Relaxed structures: Ta2Sn3Se10

One point defect at a time was put into Ta2Sn3Se10: Se vacancy (site 2 of 5); Se-on-Sn antisite (site 2 of 2); Ta vacancy. The perfect cell has 30 atoms. Its lattice was held, and the atoms relaxed.

Ta2Sn3Se10 (P-1), relaxed in r2SCAN+D3(BJ):
{"group": "P-1", "cell": {"a": 3.683, "b": 7.234, "c": 14.414, "alpha": 87.61, "beta": 90.0, "gamma": 75.25}, "sites": [["Se", "2i", 0.0672, 0.8656, 0.6218], ["Se", "2i", 0.1246, 0.7508, 0.9794], ["Se", "2i", 0.2682, 0.4636, 0.201], ["Se", "2i", 0.3283, 0.3434, 0.582], ["Se", "2i", 0.4553, 0.0896, 0.8305], ["Sn", "1f", 0.5, 0, 0.5], ["Sn", "2i", 0.1043, 0.7912, 0.2969], ["Ta", "2i", 0.294, 0.4116, 0.9178]]}

Ta2Sn3Se10 (P-1), relaxed in rVV10:
{"group": "P-1", "cell": {"a": 3.756, "b": 7.223, "c": 14.705, "alpha": 94.0, "beta": 90.0, "gamma": 105.07}, "sites": [["Se", "2i", 0.0703, 0.1407, 0.6244], ["Se", "2i", 0.1217, 0.2435, 0.9785], ["Se", "2i", 0.2735, 0.5469, 0.2001], ["Se", "2i", 0.323, 0.6462, 0.5791], ["Se", "2i", 0.455, 0.9105, 0.8342], ["Sn", "1f", 0.5, 0, 0.5], ["Sn", "2i", 0.1062, 0.2123, 0.2974], ["Ta", "2i", 0.2928, 0.5855, 0.9176]]}

A neutral Se vacancy (site 2 of 5) in Ta2Sn3Se10 (P-1), 30-atom cell, relaxed in r2SCAN+D3(BJ):
29
Lattice="-6.9954 1.8417 0.0805 0 7.3668 0 0.4564 -3.6834 -14.4067" pbc="T T T"
Se -1.406 3.702 -14.282
Se -1.128 -0.009 -13.773
Ta -3.645 0.066 -13.158
Ta -3.64 3.562 -13.149
Se -5.966 -0.029 -11.907
Se -6.008 3.703 -11.901
Se -2.851 -1.884 -11.47
Se -2.871 1.857 -11.396
Sn -5.271 1.84 -10.103
Sn -5.163 5.522 -10.115
Se -0.679 3.676 -8.976
Se -0.702 0.005 -8.941
Se -4.355 0.015 -8.333
Se -4.351 3.665 -8.34
Sn 0.223 1.862 -7.256
Sn 0.214 5.505 -7.263
Se -2.228 1.803 -5.966
Se -2.244 5.572 -5.997
Se -5.819 1.826 -5.41
Se -5.923 5.534 -5.408
Sn -1.138 -0.013 -4.331
Sn -1.379 3.7 -4.292
Se -3.741 3.723 -2.918
Se -0.636 1.852 -2.466
Se -0.667 5.512 -2.445
Ta -2.775 2.277 -1.035
Ta -2.831 5.158 -0.956
Se -5.124 1.809 -0.259
Se -5.253 5.54 -0.286

A neutral Se vacancy (site 2 of 5) in Ta2Sn3Se10 (P-1), 30-atom cell, relaxed in rVV10:
29
Lattice="-6.9719 1.8782 0.1864 0 7.5129 0 0.6696 -3.7564 -14.6898" pbc="T T T"
Se -1.166 3.764 -14.525
Se -0.861 -0.003 -14.029
Ta -3.458 3.726 -13.368
Ta -3.454 0.015 -13.348
Se -5.76 -0.045 -12.121
Se -5.798 3.8 -12.093
Se -2.591 -1.903 -11.66
Se -2.625 1.899 -11.642
Sn -5.045 1.876 -10.215
Sn -4.961 5.64 -10.182
Se -0.579 3.748 -9.172
Se -0.593 0.009 -9.147
Se -4.142 0.023 -8.367
Se -4.127 3.735 -8.385
Sn 0.334 1.894 -7.389
Sn 0.311 5.619 -7.395
Se -2.213 1.847 -6.108
Se -2.235 5.664 -6.119
Se -5.704 1.854 -5.357
Se -5.779 5.648 -5.38
Sn -1.142 -0.009 -4.403
Sn -1.335 3.76 -4.363
Se -3.743 3.775 -2.878
Se -0.625 1.884 -2.438
Se -0.627 5.62 -2.428
Ta -2.77 2.279 -0.968
Ta -2.781 5.258 -0.942
Se -5.188 1.85 -0.237
Se -5.225 5.657 -0.243

A neutral Se-on-Sn antisite (site 2 of 2) in Ta2Sn3Se10 (P-1), 30-atom cell, relaxed in r2SCAN+D3(BJ):
{"group": "P-1", "cell": {"a": 7.234, "b": 7.367, "c": 14.877, "alpha": 75.67, "beta": 88.71, "gamma": 75.25}, "sites": [["Se", "1g", 0, 0.5, 0.5], ["Se", "2i", 0.0881, 0.1426, 0.1702], ["Se", "2i", 0.0904, 0.6432, 0.1693], ["Se", "2i", 0.135, 0.1591, 0.6208], ["Se", "2i", 0.1377, 0.6519, 0.6203], ["Se", "2i", 0.2482, 0.4469, 0.9796], ["Se", "2i", 0.2505, 0.9489, 0.9794], ["Se", "2i", 0.3391, 0.4541, 0.421], ["Se", "2i", 0.3429, 0.9567, 0.4171], ["Se", "2i", 0.4642, 0.2354, 0.7988], ["Se", "2i", 0.4645, 0.7339, 0.7979], ["Sn", "1b", 0, 0, 0.5], ["Sn", "2i", 0.2054, 0.3012, 0.2977], ["Sn", "2i", 0.2083, 0.798, 0.2978], ["Ta", "2i", 0.4115, 0.6053, 0.0809], ["Ta", "2i", 0.4117, 0.1065, 0.0839]]}

A neutral Se-on-Sn antisite (site 2 of 2) in Ta2Sn3Se10 (P-1), 30-atom cell, relaxed in rVV10:
{"group": "P-1", "cell": {"a": 7.223, "b": 7.513, "c": 15.177, "alpha": 104.33, "beta": 90.18, "gamma": 105.07}, "sites": [["Se", "1g", 0, 0.5, 0.5], ["Se", "2i", 0.088, 0.8556, 0.1662], ["Se", "2i", 0.0897, 0.3543, 0.1655], ["Se", "2i", 0.1417, 0.8436, 0.6233], ["Se", "2i", 0.1453, 0.3514, 0.6227], ["Se", "2i", 0.2432, 0.5509, 0.9786], ["Se", "2i", 0.2447, 0.0496, 0.9785], ["Se", "2i", 0.3491, 0.5503, 0.4239], ["Se", "2i", 0.3527, 0.0466, 0.4198], ["Se", "2i", 0.4538, 0.7627, 0.7997], ["Se", "2i", 0.4546, 0.2639, 0.7988], ["Sn", "1b", 0, 0, 0.5], ["Sn", "2i", 0.2075, 0.6995, 0.2979], ["Sn", "2i", 0.211, 0.203, 0.2985], ["Ta", "2i", 0.414, 0.3948, 0.0815], ["Ta", "2i", 0.4146, 0.8947, 0.084]]}

A neutral Ta vacancy in Ta2Sn3Se10 (P-1), 30-atom cell, relaxed in r2SCAN+D3(BJ):
29
Lattice="-6.9954 1.8417 0.0805 0 7.3668 0 0.4564 -3.6834 -14.4067" pbc="T T T"
Se -1.4 -0.056 -14.23
Se -1.382 3.758 -14.199
Ta -3.478 0.082 -13.09
Ta -3.463 3.654 -13.077
Se -6.027 -0.007 -11.869
Se -6.022 3.686 -11.875
Se -2.881 -1.837 -11.351
Se -2.79 1.84 -11.358
Sn -5.381 1.84 -10.092
Sn -5.3 5.523 -10.089
Se -0.747 0.004 -8.913
Se -0.708 3.679 -8.916
Se -4.391 0.024 -8.38
Se -4.376 3.657 -8.394
Sn 0.216 1.84 -7.185
Sn 0.191 5.524 -7.186
Se -2.223 5.521 -5.961
Se -2.186 1.843 -5.882
Se -5.864 1.841 -5.398
Se -5.858 5.524 -5.409
Sn -1.283 -0.033 -4.193
Sn -1.265 3.715 -4.196
Se -3.77 3.623 -2.99
Se -3.756 7.369 -2.941
Se -0.471 5.527 -2.512
Se -0.471 1.839 -2.424
Ta -2.958 1.845 -1.56
Se -5.091 1.837 -0.101
Se -5.096 5.533 -0.048

A neutral Ta vacancy in Ta2Sn3Se10 (P-1), 30-atom cell, relaxed in rVV10:
29
Lattice="-6.9719 1.8782 0.1864 0 7.5129 0 0.6696 -3.7564 -14.6898" pbc="T T T"
Se -1.187 -0.028 -14.531
Se -1.133 3.83 -14.439
Ta -3.26 0.169 -13.269
Ta -3.244 3.792 -13.302
Se -5.828 -0.03 -12.063
Se -5.823 3.753 -12.047
Se -2.52 1.882 -11.558
Se -2.614 -1.875 -11.544
Sn -5.239 1.862 -10.206
Sn -5.084 5.619 -10.202
Se -0.667 0.006 -9.098
Se -0.587 3.748 -9.106
Se -4.155 3.701 -8.463
Se -4.176 0.032 -8.447
Sn 0.306 5.629 -7.321
Sn -6.622 3.75 -7.128
Se -2.18 5.604 -6.068
Se -2.141 1.893 -5.99
Se -5.711 1.862 -5.363
Se -5.681 5.635 -5.383
Sn -1.247 -0.04 -4.255
Sn -1.154 3.772 -4.243
Se -3.827 3.669 -3.007
Se -3.758 7.497 -2.924
Se -0.447 5.641 -2.49
Se -0.451 1.85 -2.41
Ta -3.001 1.915 -1.536
Se -5.133 1.859 -0.038
Se -5.137 5.644 0.015
